Relaxed structures: ZnTe

Biaxial strain was applied to ZnTe in the (001) plane. Positive strain is tensile. The atoms and the rest of the lattice relaxed, so that the only stress is the imposed one.

ZnTe (F-43m), -0.75% biaxial strain in the (001) plane, relaxed in PBE (Quantum ESPRESSO):
{"group": "I-4m2", "cell": {"a": 4.338, "c": 6.231}, "sites": [["Te", "2c", 0, 0.5, 0.25], ["Zn", "2b", 0, 0, 0.5]]}

ZnTe (F-43m), +0.75% biaxial strain in the (001) plane, relaxed in PBE (Quantum ESPRESSO):
{"group": "I-4m2", "cell": {"a": 4.404, "c": 6.133}, "sites": [["Te", "2c", 0, 0.5, 0.25], ["Zn", "2b", 0, 0, 0.5]]}

ZnTe (F-43m), +1.5% biaxial strain in the (001) plane, relaxed in PBE (Quantum ESPRESSO):
{"group": "I-4m2", "cell": {"a": 4.437, "c": 6.082}, "sites": [["Te", "2d", 0, 0.5, 0.75], ["Zn", "2b", 0, 0, 0.5]]}

ZnTe (F-43m), +1.5% biaxial strain in the (001) plane, other dimensions held, relaxed in PBE (Quantum ESPRESSO):
{"group": "I-4m2", "cell": {"a": 4.437, "c": 6.182}, "sites": [["Te", "2d", 0, 0.5, 0.75], ["Zn", "2b", 0, 0, 0.5]]}
